Relaxed structures: Ti4Nb3Al9

One point defect at a time was put into Ti4Nb3Al9: Ti-on-Al antisite (next to 8 Al and 4 Ti); Nb-on-Al antisite (next to 8 Al and 4 Ti); Nb vacancy (site 2 of 2). The perfect cell has 32 atoms. Its lattice was held, and the atoms relaxed.

Ti4Nb3Al9 (P4/mmm), relaxed in r2SCAN (VASP):
{"group": "P4/mmm", "cell": {"a": 5.617, "c": 8.195}, "sites": [["Al", "1d", 0.5, 0.5, 0.5], ["Al", "8r", 0.25, 0.25, 0.2504], ["Nb", "1b", 0, 0, 0.5], ["Nb", "2f", 0, 0.5, 0], ["Ti", "1a", 0, 0, 0], ["Ti", "1c", 0.5, 0.5, 0], ["Ti", "2e", 0, 0.5, 0.5]]}

A neutral Ti-on-Al antisite (next to 8 Al and 4 Ti) in Ti4Nb3Al9 (P4/mmm), 32-atom cell, relaxed in r2SCAN (VASP):
{"group": "I4/mmm", "cell": {"a": 7.944, "c": 16.389}, "sites": [["Al", "2a", 0, 0, 0], ["Al", "16n", 0, 0.2496, 0.1262], ["Al", "16n", 0, 0.2508, 0.3771], ["Nb", "4c", 0, 0.5, 0], ["Nb", "8f", 0.25, 0.25, 0.25], ["Ti", "2b", 0, 0, 0.5], ["Ti", "4d", 0, 0.5, 0.25], ["Ti", "4e", 0, 0, 0.2548], ["Ti", "8h", 0.2407, 0.2407, 0]]}

A neutral Ti-on-Al antisite (next to 8 Al and 4 Ti) in Ti4Nb3Al9 (P4/mmm), 32-atom cell, relaxed in PBEsol (Quantum ESPRESSO):
{"group": "I4/mmm", "cell": {"a": 7.904, "c": 16.306}, "sites": [["Al", "2a", 0, 0, 0], ["Al", "16n", 0, 0.2499, 0.1264], ["Al", "16n", 0, 0.2504, 0.3771], ["Nb", "4c", 0, 0.5, 0], ["Nb", "8f", 0.25, 0.25, 0.25], ["Ti", "2b", 0, 0, 0.5], ["Ti", "4d", 0, 0.5, 0.25], ["Ti", "4e", 0, 0, 0.2545], ["Ti", "8h", 0.2406, 0.2406, 0]]}

A neutral Nb-on-Al antisite (next to 8 Al and 4 Ti) in Ti4Nb3Al9 (P4/mmm), 32-atom cell, relaxed in r2SCAN (VASP):
{"group": "I4/mmm", "cell": {"a": 7.944, "c": 16.389}, "sites": [["Al", "2a", 0, 0, 0], ["Al", "16n", 0, 0.2493, 0.1264], ["Al", "16n", 0, 0.2517, 0.3766], ["Nb", "2b", 0, 0, 0.5], ["Nb", "4c", 0, 0.5, 0], ["Nb", "8f", 0.25, 0.25, 0.25], ["Ti", "4d", 0, 0.5, 0.25], ["Ti", "4e", 0, 0, 0.255], ["Ti", "8h", 0.2403, 0.2403, 0]]}

A neutral Nb-on-Al antisite (next to 8 Al and 4 Ti) in Ti4Nb3Al9 (P4/mmm), 32-atom cell, relaxed in PBEsol (Quantum ESPRESSO):
{"group": "I4/mmm", "cell": {"a": 7.904, "c": 16.306}, "sites": [["Al", "2a", 0, 0, 0], ["Al", "16n", 0, 0.2496, 0.1265], ["Al", "16n", 0, 0.2514, 0.3766], ["Nb", "2b", 0, 0, 0.5], ["Nb", "4c", 0, 0.5, 0], ["Nb", "8f", 0.25, 0.25, 0.25], ["Ti", "4d", 0, 0.5, 0.25], ["Ti", "4e", 0, 0, 0.2546], ["Ti", "8h", 0.2405, 0.2405, 0]]}

A neutral Nb vacancy (site 2 of 2) in Ti4Nb3Al9 (P4/mmm), 32-atom cell, relaxed in r2SCAN (VASP):
{"group": "Fmmm", "cell": {"a": 11.234, "b": 11.234, "c": 16.389}, "sites": [["Al", "8c", 0, 0.25, 0.25], ["Al", "32p", 0.1231, 0.1241, 0.125], ["Al", "32p", 0.1263, 0.1254, 0.3757], ["Nb", "4b", 0, 0, 0.5], ["Nb", "8d", 0.25, 0, 0.25], ["Nb", "8e", 0.25, 0.25, 0], ["Ti", "8f", 0.25, 0.25, 0.25], ["Ti", "8g", 0.2435, 0, 0], ["Ti", "8h", 0, 0.2438, 0], ["Ti", "8i", 0, 0, 0.2533]]}

A neutral Nb vacancy (site 2 of 2) in Ti4Nb3Al9 (P4/mmm), 32-atom cell, relaxed in PBEsol (Quantum ESPRESSO):
{"group": "Fmmm", "cell": {"a": 11.179, "b": 11.179, "c": 16.306}, "sites": [["Al", "8c", 0, 0.25, 0.25], ["Al", "32p", 0.1231, 0.1238, 0.1245], ["Al", "32p", 0.1264, 0.1252, 0.3759], ["Nb", "4b", 0, 0, 0.5], ["Nb", "8d", 0.25, 0, 0.25], ["Nb", "8e", 0.25, 0.25, 0], ["Ti", "8f", 0.25, 0.25, 0.25], ["Ti", "8g", 0.2439, 0, 0], ["Ti", "8h", 0, 0.2442, 0], ["Ti", "8i", 0, 0, 0.253]]}
